Relaxed structures: Zr2W2C3

Biaxial strain was applied to Zr2W2C3 in the (0001) plane. Positive strain is tensile. Indices refer to the conventional cell of the ordered crystal (R3m). The atoms and the rest of the lattice relaxed, so that the only stress is the imposed one.

Zr2W2C3 (R3m), -0.5% biaxial strain in the (0001) plane, relaxed in r2SCAN:
{"group": "R3m", "cell": {"a": 3.15, "c": 30.809}, "sites": [["C", "3a", 0, 0, 0.0111], ["C", "3a", 0, 0, 0.49], ["C", "3a", 0, 0, 0.9158], ["W", "3a", 0, 0, 0.3789], ["W", "3a", 0, 0, 0.787], ["Zr", "3a", 0, 0, 0.2044], ["Zr", "3a", 0, 0, 0.6278]]}

Zr2W2C3 (R3m), -0.5% biaxial strain in the (0001) plane, relaxed in PBEsol:
{"group": "R3m", "cell": {"a": 3.129, "c": 30.612}, "sites": [["C", "3a", 0, 0, 0.0842], ["C", "3a", 0, 0, 0.5099], ["C", "3a", 0, 0, 0.9893], ["W", "3a", 0, 0, 0.2128], ["W", "3a", 0, 0, 0.6211], ["Zr", "3a", 0, 0, 0.3721], ["Zr", "3a", 0, 0, 0.7955]]}

Zr2W2C3 (R3m), +0.5% biaxial strain in the (0001) plane, relaxed in r2SCAN:
{"group": "R3m", "cell": {"a": 3.181, "c": 30.577}, "sites": [["C", "3a", 0, 0, 0.0114], ["C", "3a", 0, 0, 0.4897], ["C", "3a", 0, 0, 0.9158], ["W", "3a", 0, 0, 0.3788], ["W", "3a", 0, 0, 0.7871], ["Zr", "3a", 0, 0, 0.2044], ["Zr", "3a", 0, 0, 0.6278]]}

Zr2W2C3 (R3m), +0.5% biaxial strain in the (0001) plane, relaxed in PBEsol:
{"group": "R3m", "cell": {"a": 3.16, "c": 30.371}, "sites": [["C", "3a", 0, 0, 0.0842], ["C", "3a", 0, 0, 0.5102], ["C", "3a", 0, 0, 0.989], ["W", "3a", 0, 0, 0.2127], ["W", "3a", 0, 0, 0.6213], ["Zr", "3a", 0, 0, 0.3721], ["Zr", "3a", 0, 0, 0.7955]]}

Zr2W2C3 (R3m), +1% biaxial strain in the (0001) plane, relaxed in r2SCAN:
{"group": "R3m", "cell": {"a": 3.197, "c": 30.457}, "sites": [["C", "3a", 0, 0, 0.0843], ["C", "3a", 0, 0, 0.5104], ["C", "3a", 0, 0, 0.9884], ["W", "3a", 0, 0, 0.2128], ["W", "3a", 0, 0, 0.6212], ["Zr", "3a", 0, 0, 0.3723], ["Zr", "3a", 0, 0, 0.7956]]}

Zr2W2C3 (R3m), +1% biaxial strain in the (0001) plane, relaxed in PBEsol:
{"group": "R3m", "cell": {"a": 3.176, "c": 30.247}, "sites": [["C", "3a", 0, 0, 0.0842], ["C", "3a", 0, 0, 0.5103], ["C", "3a", 0, 0, 0.9889], ["W", "3a", 0, 0, 0.2126], ["W", "3a", 0, 0, 0.6213], ["Zr", "3a", 0, 0, 0.3722], ["Zr", "3a", 0, 0, 0.7955]]}

Zr2W2C3 (R3m), +1% biaxial strain in the (0001) plane, other dimensions held, relaxed in r2SCAN:
{"group": "R3m", "cell": {"a": 3.197, "c": 30.694}, "sites": [["C", "3a", 0, 0, 0.0842], ["C", "3a", 0, 0, 0.5104], ["C", "3a", 0, 0, 0.9885], ["W", "3a", 0, 0, 0.2128], ["W", "3a", 0, 0, 0.6213], ["Zr", "3a", 0, 0, 0.3723], ["Zr", "3a", 0, 0, 0.7956]]}

Zr2W2C3 (R3m), +1% biaxial strain in the (0001) plane, other dimensions held, relaxed in PBEsol:
{"group": "R3m", "cell": {"a": 3.176, "c": 30.493}, "sites": [["C", "3a", 0, 0, 0.0842], ["C", "3a", 0, 0, 0.5103], ["C", "3a", 0, 0, 0.9889], ["W", "3a", 0, 0, 0.2126], ["W", "3a", 0, 0, 0.6214], ["Zr", "3a", 0, 0, 0.3722], ["Zr", "3a", 0, 0, 0.7955]]}
